Relaxed structures: Sc4RhPd3

In Sc4RhPd3, one Pd atom in 12 (next to 6 Pd and 8 Sc) was replaced by Ni, Ag or In. All runs used one cell of 32 atoms, in which the atoms and the lattice relaxed.

Sc4RhPd3 (P4/mmm), relaxed in r2SCAN:
{"group": "P4/mmm", "cell": {"a": 3.233, "c": 13.42}, "sites": [["Pd", "1d", 0.5, 0.5, 0.5], ["Pd", "2h", 0.5, 0.5, 0.2466], ["Rh", "1c", 0.5, 0.5, 0], ["Sc", "2g", 0, 0, 0.1191], ["Sc", "2g", 0, 0, 0.3734]]}

Sc4RhPd3 (P4/mmm), relaxed in PBEsol:
{"group": "P4/mmm", "cell": {"a": 3.205, "c": 13.319}, "sites": [["Pd", "1d", 0.5, 0.5, 0.5], ["Pd", "2h", 0.5, 0.5, 0.2465], ["Rh", "1c", 0.5, 0.5, 0], ["Sc", "2g", 0, 0, 0.1192], ["Sc", "2g", 0, 0, 0.3733]]}

Sc4RhPd3 (P4/mmm), relaxed in r2SCAN+rVV10:
{"group": "P4/mmm", "cell": {"a": 3.219, "c": 13.384}, "sites": [["Pd", "1d", 0.5, 0.5, 0.5], ["Pd", "2h", 0.5, 0.5, 0.2465], ["Rh", "1c", 0.5, 0.5, 0], ["Sc", "2g", 0, 0, 0.1193], ["Sc", "2g", 0, 0, 0.3734]]}

Sc4RhPd3 (P4/mmm), relaxed in HSE06:
{"group": "P4/mmm", "cell": {"a": 3.227, "c": 13.521}, "sites": [["Pd", "1d", 0.5, 0.5, 0.5], ["Pd", "2h", 0.5, 0.5, 0.2456], ["Rh", "1c", 0.5, 0.5, 0], ["Sc", "2g", 0, 0, 0.1189], ["Sc", "2g", 0, 0, 0.3733]]}

Ni substituting for Pd (next to 6 Pd and 8 Sc) in Sc4RhPd3 (P4/mmm), 1 in 12, relaxed in r2SCAN:
{"group": "I4/mmm", "cell": {"a": 6.468, "c": 26.623}, "sites": [["Ni", "2b", 0, 0, 0.5], ["Pd", "2a", 0, 0, 0], ["Pd", "4c", 0, 0.5, 0], ["Pd", "4e", 0, 0, 0.1251], ["Pd", "4e", 0, 0, 0.3736], ["Pd", "8g", 0, 0.5, 0.1262], ["Rh", "4d", 0, 0.5, 0.25], ["Rh", "4e", 0, 0, 0.2505], ["Sc", "16m", 0.2462, 0.2462, 0.4383], ["Sc", "16m", 0.2493, 0.2493, 0.1899]]}

Ni substituting for Pd (next to 6 Pd and 8 Sc) in Sc4RhPd3 (P4/mmm), 1 in 12, relaxed in PBEsol:
{"group": "I4/mmm", "cell": {"a": 6.417, "c": 26.4}, "sites": [["Ni", "2b", 0, 0, 0.5], ["Pd", "2a", 0, 0, 0], ["Pd", "4c", 0, 0.5, 0], ["Pd", "4e", 0, 0, 0.125], ["Pd", "4e", 0, 0, 0.3733], ["Pd", "8g", 0, 0.5, 0.1261], ["Rh", "4d", 0, 0.5, 0.25], ["Rh", "4e", 0, 0, 0.2505], ["Sc", "16m", 0.2462, 0.2462, 0.4382], ["Sc", "16m", 0.2492, 0.2492, 0.1899]]}

Ni substituting for Pd (next to 6 Pd and 8 Sc) in Sc4RhPd3 (P4/mmm), 1 in 12, relaxed in r2SCAN+rVV10:
{"group": "I4/mmm", "cell": {"a": 6.443, "c": 26.54}, "sites": [["Ni", "2b", 0, 0, 0.5], ["Pd", "2a", 0, 0, 0], ["Pd", "4c", 0, 0.5, 0], ["Pd", "4e", 0, 0, 0.125], ["Pd", "4e", 0, 0, 0.3735], ["Pd", "8g", 0, 0.5, 0.1262], ["Rh", "4d", 0, 0.5, 0.25], ["Rh", "4e", 0, 0, 0.2505], ["Sc", "16m", 0.2462, 0.2462, 0.4382], ["Sc", "16m", 0.2492, 0.2492, 0.1898]]}

Ni substituting for Pd (next to 6 Pd and 8 Sc) in Sc4RhPd3 (P4/mmm), 1 in 12, relaxed in HSE06:
{"group": "I4/mmm", "cell": {"a": 6.457, "c": 26.829}, "sites": [["Ni", "2b", 0, 0, 0.5], ["Pd", "2a", 0, 0, 0], ["Pd", "4c", 0, 0.5, 0], ["Pd", "4e", 0, 0, 0.1257], ["Pd", "4e", 0, 0, 0.3731], ["Pd", "8g", 0, 0.5, 0.1267], ["Rh", "4d", 0, 0.5, 0.25], ["Rh", "4e", 0, 0, 0.2504], ["Sc", "16m", 0.2463, 0.2463, 0.4383], ["Sc", "16m", 0.2493, 0.2493, 0.19]]}

Ag substituting for Pd (next to 6 Pd and 8 Sc) in Sc4RhPd3 (P4/mmm), 1 in 12, relaxed in r2SCAN:
{"group": "I4/mmm", "cell": {"a": 6.501, "c": 26.74}, "sites": [["Ag", "2b", 0, 0, 0.5], ["Pd", "2a", 0, 0, 0], ["Pd", "4c", 0, 0.5, 0], ["Pd", "4e", 0, 0, 0.1279], ["Pd", "4e", 0, 0, 0.3737], ["Pd", "8g", 0, 0.5, 0.1275], ["Rh", "4d", 0, 0.5, 0.25], ["Rh", "4e", 0, 0, 0.25], ["Sc", "16m", 0.2475, 0.2475, 0.0639], ["Sc", "16m", 0.2495, 0.2495, 0.3094]]}

Ag substituting for Pd (next to 6 Pd and 8 Sc) in Sc4RhPd3 (P4/mmm), 1 in 12, relaxed in PBEsol:
{"group": "I4/mmm", "cell": {"a": 6.447, "c": 26.521}, "sites": [["Ag", "2b", 0, 0, 0.5], ["Pd", "2a", 0, 0, 0], ["Pd", "4c", 0, 0.5, 0], ["Pd", "4e", 0, 0, 0.1281], ["Pd", "4e", 0, 0, 0.3736], ["Pd", "8g", 0, 0.5, 0.1274], ["Rh", "4d", 0, 0.5, 0.25], ["Rh", "4e", 0, 0, 0.2499], ["Sc", "16m", 0.2475, 0.2475, 0.0639], ["Sc", "16m", 0.2495, 0.2495, 0.3094]]}

Ag substituting for Pd (next to 6 Pd and 8 Sc) in Sc4RhPd3 (P4/mmm), 1 in 12, relaxed in r2SCAN+rVV10:
{"group": "I4/mmm", "cell": {"a": 6.475, "c": 26.654}, "sites": [["Ag", "2b", 0, 0, 0.5], ["Pd", "2a", 0, 0, 0], ["Pd", "4c", 0, 0.5, 0], ["Pd", "4e", 0, 0, 0.128], ["Pd", "4e", 0, 0, 0.3737], ["Pd", "8g", 0, 0.5, 0.1275], ["Rh", "4d", 0, 0.5, 0.25], ["Rh", "4e", 0, 0, 0.25], ["Sc", "16m", 0.2475, 0.2475, 0.0639], ["Sc", "16m", 0.2495, 0.2495, 0.3095]]}

Ag substituting for Pd (next to 6 Pd and 8 Sc) in Sc4RhPd3 (P4/mmm), 1 in 12, relaxed in HSE06:
{"group": "I4/mmm", "cell": {"a": 6.497, "c": 26.895}, "sites": [["Ag", "2b", 0, 0, 0.5], ["Pd", "2a", 0, 0, 0], ["Pd", "4c", 0, 0.5, 0], ["Pd", "4e", 0, 0, 0.1283], ["Pd", "4e", 0, 0, 0.3733], ["Pd", "8g", 0, 0.5, 0.1281], ["Rh", "4d", 0, 0.5, 0.25], ["Rh", "4e", 0, 0, 0.2501], ["Sc", "16m", 0.2475, 0.2475, 0.0638], ["Sc", "16m", 0.2496, 0.2496, 0.3093]]}

In substituting for Pd (next to 6 Pd and 8 Sc) in Sc4RhPd3 (P4/mmm), 1 in 12, relaxed in r2SCAN:
{"group": "I4/mmm", "cell": {"a": 6.509, "c": 26.886}, "sites": [["In", "2b", 0, 0, 0.5], ["Pd", "2a", 0, 0, 0], ["Pd", "4c", 0, 0.5, 0], ["Pd", "4e", 0, 0, 0.1297], ["Pd", "4e", 0, 0, 0.3755], ["Pd", "8g", 0, 0.5, 0.1286], ["Rh", "4d", 0, 0.5, 0.25], ["Rh", "4e", 0, 0, 0.2496], ["Sc", "16m", 0.244, 0.244, 0.0656], ["Sc", "16m", 0.2486, 0.2486, 0.3089]]}

In substituting for Pd (next to 6 Pd and 8 Sc) in Sc4RhPd3 (P4/mmm), 1 in 12, relaxed in PBEsol:
{"group": "I4/mmm", "cell": {"a": 6.453, "c": 26.679}, "sites": [["In", "2b", 0, 0, 0.5], ["Pd", "2a", 0, 0, 0], ["Pd", "4c", 0, 0.5, 0], ["Pd", "4e", 0, 0, 0.13], ["Pd", "4e", 0, 0, 0.3754], ["Pd", "8g", 0, 0.5, 0.1285], ["Rh", "4d", 0, 0.5, 0.25], ["Rh", "4e", 0, 0, 0.2495], ["Sc", "16m", 0.244, 0.244, 0.0656], ["Sc", "16m", 0.2484, 0.2484, 0.3089]]}

In substituting for Pd (next to 6 Pd and 8 Sc) in Sc4RhPd3 (P4/mmm), 1 in 12, relaxed in r2SCAN+rVV10:
{"group": "I4/mmm", "cell": {"a": 6.483, "c": 26.795}, "sites": [["In", "2b", 0, 0, 0.5], ["Pd", "2a", 0, 0, 0], ["Pd", "4c", 0, 0.5, 0], ["Pd", "4e", 0, 0, 0.1298], ["Pd", "4e", 0, 0, 0.3753], ["Pd", "8g", 0, 0.5, 0.1286], ["Rh", "4d", 0, 0.5, 0.25], ["Rh", "4e", 0, 0, 0.2496], ["Sc", "16m", 0.2441, 0.2441, 0.0655], ["Sc", "16m", 0.2486, 0.2486, 0.309]]}

In substituting for Pd (next to 6 Pd and 8 Sc) in Sc4RhPd3 (P4/mmm), 1 in 12, relaxed in HSE06:
{"group": "I4/mmm", "cell": {"a": 6.507, "c": 27.006}, "sites": [["In", "2b", 0, 0, 0.5], ["Pd", "2a", 0, 0, 0], ["Pd", "4c", 0, 0.5, 0], ["Pd", "4e", 0, 0, 0.1296], ["Pd", "4e", 0, 0, 0.3757], ["Pd", "8g", 0, 0.5, 0.1292], ["Rh", "4d", 0, 0.5, 0.25], ["Rh", "4e", 0, 0, 0.2496], ["Sc", "16m", 0.2442, 0.2442, 0.0654], ["Sc", "16m", 0.2487, 0.2487, 0.3088]]}
